Relaxed structures: CoPt2NiAl4

In strained CoPt2NiAl4, one Ni atom in 4 was replaced by Fe, Zn or Rh. All runs used one cell of 32 atoms, in which the atoms and the lattice normal to the strained plane relaxed.

Fe substituting for Ni in CoPt2NiAl4 (Amm2), under +1.5% of biaxial strain in the (001) plane (on the ordered crystal's own axes), 1 in 4, spin-polarized, relaxed in PBEsol:
{"group": "Cmm2", "cell": {"a": 8.662, "b": 11.397, "c": 8.537}, "sites": [["Al", "4e", 0, 0.1202, 0.506], ["Al", "4e", 0, 0.1287, 0.007], ["Al", "4e", 0, 0.3706, 0.0056], ["Al", "4e", 0, 0.3798, 0.5106], ["Al", "8f", 0.2477, 0.3796, 0.7429], ["Al", "8f", 0.2496, 0.3707, 0.2433], ["Co", "4c", 0.25, 0.25, 0.9969], ["Co", "4d", 0.2466, 0.5, 0.4966], ["Fe", "2b", 0, 0.5, 0.7553], ["Ni", "2a", 0, 0, 0.7489], ["Ni", "4e", 0, 0.2505, 0.2484], ["Pt", "2a", 0, 0, 0.2583], ["Pt", "2b", 0, 0.5, 0.2624], ["Pt", "4c", 0.25, 0.25, 0.4916], ["Pt", "4d", 0.247, 0.5, 0.9921], ["Pt", "4e", 0, 0.2466, 0.7602]]}

Rh substituting for Ni in CoPt2NiAl4 (Amm2), under +1.5% of biaxial strain in the (001) plane (on the ordered crystal's own axes), 1 in 4, relaxed in PBEsol:
{"group": "Cmm2", "cell": {"a": 8.662, "b": 11.397, "c": 8.596}, "sites": [["Al", "4e", 0, 0.1203, 0.51], ["Al", "4e", 0, 0.1266, 0.0102], ["Al", "4e", 0, 0.3682, 0.0093], ["Al", "4e", 0, 0.3763, 0.5028], ["Al", "8f", 0.2482, 0.1225, 0.7421], ["Al", "8f", 0.249, 0.1282, 0.2419], ["Co", "4c", 0.25, 0.25, 0.997], ["Co", "4d", 0.245, 0.5, 0.4979], ["Ni", "2a", 0, 0, 0.7532], ["Ni", "4e", 0, 0.2489, 0.2497], ["Pt", "2a", 0, 0, 0.2677], ["Pt", "2b", 0, 0.5, 0.259], ["Pt", "4c", 0.25, 0.25, 0.4886], ["Pt", "4d", 0.2453, 0.5, 0.9891], ["Pt", "4e", 0, 0.2463, 0.7638], ["Rh", "2b", 0, 0.5, 0.747]]}
